Relaxed structures: MgHg2STe2

One point defect at a time was put into MgHg2STe2: Hg-on-Mg antisite; Hg vacancy (next to 2 S and 2 Te). The perfect cell has 36 atoms. Its lattice was held, and the atoms relaxed.

A neutral Hg-on-Mg antisite in MgHg2STe2 (Cm), 36-atom cell, relaxed in HSE06:
36
Lattice="7.3956 -6.7176 0.0188 7.3956 6.7176 0.0188 -5.3494 0 11.298" pbc="T T T"
Hg -0.028 0.02 0.146
Hg 7.367 -2.259 0.164
Hg 7.362 2.239 0.166
S 6.741 -4.478 1.424
S 6.764 -0.007 1.431
S 6.764 4.486 1.431
Hg 4.232 -4.478 1.893
Hg 4.244 -0.01 1.903
Hg 4.244 4.488 1.903
Te 3.33 -2.242 3.348
Te 3.376 2.239 3.346
Te 10.726 0.003 3.366
Mg 7.915 0.008 3.565
Mg 7.915 4.471 3.565
Hg 7.934 -4.478 3.692
Te 7.41 -2.183 5.209
Te 0.014 -0.056 5.191
Te 7.435 2.239 5.159
Hg 4.67 -2.245 5.821
Hg -2.725 0.006 5.802
Hg 4.703 2.239 5.823
S 4.075 -4.478 7.099
S 4.077 0.005 7.098
S 4.077 4.473 7.098
Hg 1.55 -4.478 7.556
Hg 1.568 0 7.585
Hg 1.568 4.479 7.585
Te 0.646 -2.244 9.002
Te 8.041 0.005 9.021
Te 0.643 2.239 9.004
Mg 5.227 -4.478 9.24
Mg 5.229 -0.002 9.236
Mg 5.229 4.48 9.236
Te 4.751 -2.239 10.817
Te -2.645 0 10.799
Te 4.741 2.239 10.809

A neutral Hg-on-Mg antisite in MgHg2STe2 (Cm), 36-atom cell, relaxed in PBEsol:
36
Lattice="7.3422 -6.6747 0.0318 7.3422 6.6747 0.0318 -5.2907 0 11.2046" pbc="T T T"
Hg 7.312 -2.249 0.187
Hg -0.03 0.024 0.155
Hg 7.314 2.225 0.19
S 6.702 -4.45 1.425
S 6.711 -0.01 1.404
S 6.711 4.459 1.404
Hg 4.218 -4.45 1.897
Hg 4.222 -0.012 1.902
Hg 4.222 4.461 1.902
Te 3.316 -2.229 3.336
Te 3.355 2.225 3.328
Te 10.658 0.004 3.368
Mg 7.856 0.006 3.537
Mg 7.856 4.444 3.537
Hg 7.884 -4.45 3.676
Te 7.396 2.225 5.141
Te 7.372 -2.172 5.193
Te 0.029 -0.053 5.161
Hg 4.648 -2.229 5.8
Hg -2.695 0.004 5.768
Hg 4.677 2.225 5.794
S 4.052 -4.45 7.029
S 4.052 0.007 7.026
S 4.052 4.443 7.026
Hg 1.556 -4.45 7.507
Hg 1.571 0.001 7.537
Hg 1.571 4.448 7.537
Te 0.659 -2.231 8.942
Te 0.656 2.225 8.948
Te 8.001 0.007 8.974
Mg 5.194 -4.45 9.171
Mg 5.196 -0.001 9.165
Mg 5.196 4.451 9.165
Te -2.601 -0.001 10.724
Te 4.739 2.225 10.75
Te 4.741 -2.224 10.756

A neutral Hg-on-Mg antisite in MgHg2STe2 (Cm), 36-atom cell, relaxed in r2SCAN:
36
Lattice="7.4046 -6.7377 0.0218 7.4046 6.7377 0.0218 -5.3513 0 11.2807" pbc="T T T"
Hg -0.029 0.019 0.146
Hg 7.375 -2.265 0.168
Hg 7.368 2.246 0.168
S 6.75 -4.492 1.415
S 6.779 -0.008 1.43
S 6.779 4.5 1.43
Hg 4.242 -4.492 1.893
Hg 4.259 -0.005 1.908
Hg 4.259 4.497 1.908
Te 3.331 -2.248 3.342
Te 3.368 2.246 3.342
Te 10.736 0.003 3.364
Mg 7.926 0.006 3.563
Mg 7.926 4.485 3.563
Hg 7.922 -4.492 3.696
Te 7.449 2.246 5.145
Te 7.422 -2.184 5.207
Te 0.018 -0.061 5.185
Hg 4.676 -2.254 5.818
Hg -2.729 0.008 5.796
Hg 4.71 2.246 5.814
S 4.087 -4.492 7.094
S 4.094 0.006 7.09
S 4.094 4.485 7.09
Hg 1.558 -4.492 7.547
Hg 1.585 0.002 7.582
Hg 1.585 4.489 7.582
Te 0.644 -2.25 8.987
Te 8.048 0.004 9.009
Te 0.637 2.246 8.99
Mg 5.23 -4.492 9.235
Mg 5.237 -0.003 9.229
Mg 5.237 4.494 9.229
Te 4.763 -2.245 10.801
Te -2.641 -0.001 10.78
Te 4.752 2.246 10.788

A neutral Hg vacancy (next to 2 S and 2 Te) in MgHg2STe2 (Cm), 36-atom cell, relaxed in HSE06:
35
Lattice="7.3956 -6.7176 0.0188 7.3956 6.7176 0.0188 -5.3494 0 11.298" pbc="T T T"
Hg 7.347 -2.286 0.244
Hg 7.347 2.286 0.244
S 6.836 -4.409 1.452
S 6.775 0 1.488
S 6.836 4.409 1.452
Hg 4.397 -4.529 1.809
Hg 4.397 4.529 1.809
Hg 4.444 0 2.414
Te 3.294 -2.326 3.288
Te 10.739 0 3.262
Te 3.294 2.326 3.288
Mg 7.866 -4.404 3.612
Mg 7.967 0 3.619
Mg 7.866 4.404 3.612
Te -0.007 0 5.073
Te 7.465 -2.183 5.288
Te 7.465 2.183 5.288
Hg 4.693 -2.263 5.736
Hg 4.693 2.263 5.736
Hg 12.048 0 5.755
S 4.082 -4.458 6.979
S 4.011 0 6.989
S 4.082 4.458 6.979
Hg 1.454 0 7.467
Hg 1.581 -4.549 7.699
Hg 1.581 4.549 7.699
Te 0.637 -2.211 9.029
Te 0.637 2.211 9.029
Mg 5.199 -4.508 9.116
Mg 5.199 4.508 9.116
Mg 4.608 0 9.29
Te 8.926 0 9.534
Te -3.286 0 10.48
Te 4.759 -2.275 10.768
Te 4.759 2.275 10.768

A neutral Hg vacancy (next to 2 S and 2 Te) in MgHg2STe2 (Cm), 36-atom cell, relaxed in PBEsol:
35
Lattice="7.3422 -6.6747 0.0318 7.3422 6.6747 0.0318 -5.2907 0 11.2046" pbc="T T T"
Hg 7.321 -2.247 0.262
Hg 7.321 2.247 0.262
S 6.829 -4.423 1.383
S 6.829 4.423 1.383
S 6.713 0 1.467
Hg 4.408 -4.516 1.794
Hg 4.408 4.516 1.794
Hg 4.373 0 2.381
Te 3.276 -2.342 3.248
Te 10.666 0 3.25
Te 3.276 2.342 3.248
Mg 7.794 -4.363 3.582
Mg 7.888 0 3.61
Mg 7.794 4.363 3.582
Te -0.007 0 5.028
Te 7.434 -2.173 5.296
Te 7.434 2.173 5.296
Hg 4.669 -2.257 5.686
Hg 11.952 0 5.746
Hg 4.669 2.257 5.686
S 4.036 -4.437 6.927
S 3.99 0 6.884
S 4.036 4.437 6.927
Hg 1.47 0 7.398
Hg 1.575 -4.548 7.713
Hg 1.575 4.548 7.713
Te 0.657 -2.182 8.973
Te 0.657 2.182 8.973
Mg 5.169 -4.507 9.061
Mg 5.169 4.507 9.061
Mg 4.558 0 9.196
Te 8.839 0 9.581
Te -3.241 0 10.486
Te 4.773 -2.258 10.695
Te 4.773 2.258 10.695

A neutral Hg vacancy (next to 2 S and 2 Te) in MgHg2STe2 (Cm), 36-atom cell, relaxed in r2SCAN:
35
Lattice="7.4046 -6.7377 0.0218 7.4046 6.7377 0.0218 -5.3513 0 11.2807" pbc="T T T"
Hg 7.362 -2.283 0.251
Hg 7.362 2.283 0.251
S 6.876 -4.438 1.441
S 6.876 4.438 1.441
S 6.778 0 1.493
Hg 4.433 -4.572 1.79
Hg 4.433 4.572 1.79
Hg 4.42 0 2.401
Te 3.295 -2.353 3.255
Te 10.74 0 3.258
Te 3.295 2.353 3.255
Mg 7.879 -4.412 3.618
Mg 7.961 0 3.627
Mg 7.879 4.412 3.618
Te -0.023 0 5.049
Te 7.481 -2.19 5.295
Te 7.481 2.19 5.295
Hg 4.696 -2.282 5.704
Hg 4.696 2.282 5.704
Hg 12.039 0 5.77
S 4.022 0 6.946
S 4.078 -4.472 6.982
S 4.078 4.472 6.982
Hg 1.467 0 7.43
Hg 1.571 -4.583 7.738
Hg 1.571 4.583 7.738
Te 0.637 -2.203 9.02
Te 0.637 2.203 9.02
Mg 5.207 -4.526 9.114
Mg 5.207 4.526 9.114
Mg 4.611 0 9.249
Te 8.932 0 9.599
Te -3.261 0 10.507
Te 4.782 -2.27 10.736
Te 4.782 2.27 10.736
